Computed properties of BeZnSeTe (Ima2)

BeZnSeTe was built from BeZnSeTe (Pmm2; itself made from ZnTe by substitution) by rearranging the Se and Te atoms into a pattern of space group Ima2.

We optimised the atoms and lattice with plane-wave HSE06 in our DFT code, keeping the symmetry. For comparison we relaxed it with r2SCAN (our DFT code) and the machine-learned potential PET-OMAD-S.

Computing times, on virtual CPUs of a shared Intel Xeon server
Method | k-points | One run
HSE06 (our DFT code) | 4×4×4 | 7.9 min on 16 CPUs
HSE06 (VASP) | 2×2×2 | not given
r2SCAN (our DFT code) | 4×4×4 | 2.6 min on 6 CPUs
r2SCAN+D3(BJ) (our DFT code) | 4×4×4 | 86 s on 4 CPUs
HISS (our DFT code) | 2×2×2 | 4.5 min on 4 CPUs
G0W0@PBEsol (VASP) | 2×2×2 | not given
PET-OMAD-S | n/a | under 1 s on 1 CPU
One run is the wall time to compute the 16-atom cell from scratch, at fixed geometry with those k-points, plus any analysis of its bands, orbitals and charges, which differs between methods. Semilocal runs correct the energies, forces and stresses of HSE06 (VASP) for a coarse k-mesh, and a single run's time leaves them out.

Spin-orbit coupling is left out of the properties listed below, though the crystal holds Te.

The crystal is orthorhombic (Ima2). Its primitive cell in extended XYZ format, in Å:
16
Lattice="0 7.965 0 5.7268 3.9825 -3.9839 -5.7268 3.9825 -3.9839" pbc="T T T"
Be -2.912 11.875 -3.984
Be 2.919 11.854 -3.984
Be -2.807 8.058 -3.984
Be 2.815 8.037 -3.984
Zn -0.001 9.868 -5.903
Zn -0.001 6.062 -1.919
Zn -0.001 6.062 -6.049
Zn -0.001 9.868 -2.065
Se -1.587 9.959 -3.984
Se 4.14 9.954 -3.984
Se 1.589 7.965 -1.992
Se 1.589 7.965 -5.976
Te -1.562 5.981 -3.984
Te 4.164 5.966 -3.984
Te 1.555 11.947 -5.976
Te 1.555 3.982 -1.992

At 0 K, PET-OMAD-S finds no imaginary vibration at the zone centre. In HSE06 another ordering, of space group P2221, lies 4 meV/atom lower.

Band gap (eV): HSE06 gives 2.41, r2SCAN gives 2.02
Formation energy (eV/atom): HSE06 gives −0.669, r2SCAN gives −0.645, PET-OMAD-S gives −0.508
Volume per atom (Å³): HSE06 gives 22.72, r2SCAN gives 22.66, PET-OMAD-S gives 22.21
Bulk modulus (GPa): PET-OMAD-S gives 60

In HSE06 the gap is direct in this ordered cell; the valence edge is mainly Te p and Se p.